Crystal record: MnRhAgSn (F-43m)

This crystal was modelled from TiRhCuSn (F-43m) by replacing Cu by Ag, then replacing Ti by Mn.

Structure relaxed by r2SCAN in our DFT code. Relaxed separately: PBEsol (our DFT code), the machine-learned potential MACE-MPA-0 and LAK (VASP).

Computing times, on virtual CPUs of a shared AMD EPYC server
Method | k-points | One run
r2SCAN (our DFT code) | 10×10×10 | 47 s on 1 CPU
PBEsol (our DFT code) | 10×10×10 | 35 s on 1 CPU
r2SCAN+SOC (VASP) | 10×10×10 | not given
LAK (VASP) | 10×10×10 | not given
MS1 (VASP) | 10×10×10 | not given
MACE-MPA-0 | n/a | under 1 s on 1 CPU
One run is the wall time to compute the 4-atom cell from scratch, at fixed geometry with those k-points, plus any analysis of its bands, orbitals and charges, which differs between methods.

The formation energy's elemental references include antiferromagnetic fcc Mn. The density of states is a broadened average over interpolated bands, and can be 20% or more from the value at the Fermi level itself. Bulk MnRhAgSn was computed with parallel spins. At its relaxed geometry under PBEsol, the lower of two antiparallel starts ends about 40 meV per magnetic atom higher, and no other order was tried.

Property | Method and value
Formation energy (eV/atom) | r2SCAN gives −0.201, PBEsol gives −0.057, MACE-MPA-0 gives −0.112, LAK gives −0.143
Spin moment per atom (μB) | r2SCAN gives 1.06, PBEsol gives 0.99, LAK gives 1.07
Volume per atom (Å³) | r2SCAN gives 16.56, PBEsol gives 16.01, MACE-MPA-0 gives 16.82, LAK gives 17.62
Bulk modulus (GPa) | r2SCAN gives 134, PBEsol gives 146
Density of states at E_F (states/eV per atom) | r2SCAN gives 0.45, PBEsol gives 0.55, LAK gives 0.46
Shear modulus (GPa) | r2SCAN gives 28, PBEsol gives 24

It has no band gap in r2SCAN, and the states at the Fermi level are mainly Rh d, Sn p and Mn d.

At 0 K, PBEsol finds no imaginary vibration at the zone centre, though MACE-MPA-0 finds almost no stiffness against one strain.

The crystal is cubic (F-43m). Its primitive cell in extended XYZ format, in Å:
4
Lattice="0 3.2116 3.2116 3.2116 0 3.2116 3.2116 3.2116 0" pbc="T T T"
Mn 0 0 0
Ag 1.606 1.606 1.606
Rh 4.817 4.817 4.817
Sn 3.212 3.212 3.212